Relaxed structures: SnGe2S3

One point defect at a time was put into SnGe2S3: Ge vacancy (site 1 of 2); Ge vacancy (site 2 of 2). The perfect cell has 24 atoms. Its lattice was held, and the atoms relaxed.

SnGe2S3 (P3m1), relaxed in PBEsol (VASP):
{"group": "P3m1", "cell": {"a": 3.848, "c": 9.694}, "sites": [["Ge", "1b", "1/3", "2/3", 0.0031], ["Ge", "1c", "2/3", "1/3", 0.3179], ["S", "1a", 0, 0, 0.1803], ["S", "1b", "1/3", "2/3", 0.4948], ["S", "1c", "2/3", "1/3", 0.8652], ["Sn", "1a", 0, 0, 0.6597]]}

A neutral Ge vacancy (site 1 of 2) in SnGe2S3 (P3m1), 24-atom cell, relaxed in PBEsol (VASP):
{"group": "P3m1", "cell": {"a": 7.695, "c": 9.694}, "sites": [["Ge", "1a", 0, 0, 0.6829], ["Ge", "3d", 0.1748, 0.3496, 0.9989], ["Ge", "3d", 0.5073, 0.0146, 0.6813], ["S", "1a", 0, 0, 0.1504], ["S", "1b", "1/3", "2/3", 0.8316], ["S", "1c", "2/3", "1/3", 0.5184], ["S", "3d", 0.0232, 0.5116, 0.1463], ["S", "3d", 0.1676, 0.3352, 0.4929], ["S", "3d", 0.3307, 0.1653, 0.818], ["Sn", "1b", "1/3", "2/3", 0.3264], ["Sn", "3d", 0.3324, 0.1662, 0.3328]]}

A neutral Ge vacancy (site 2 of 2) in SnGe2S3 (P3m1), 24-atom cell, relaxed in PBEsol (VASP):
{"group": "P3m1", "cell": {"a": 7.695, "c": 9.694}, "sites": [["Ge", "1c", "2/3", "1/3", 0.9708], ["Ge", "3d", 0.1718, 0.3436, 0.0011], ["Ge", "3d", 0.5051, 0.0102, 0.6846], ["S", "1a", 0, 0, 0.1433], ["S", "1b", "1/3", "2/3", 0.8242], ["S", "1c", "2/3", "1/3", 0.5081], ["S", "3d", 0.0162, 0.5081, 0.142], ["S", "3d", 0.1672, 0.3344, 0.4941], ["S", "3d", 0.3521, 0.1761, 0.8221], ["Sn", "1b", "1/3", "2/3", 0.3377], ["Sn", "3d", 0.3314, 0.1657, 0.3396]]}
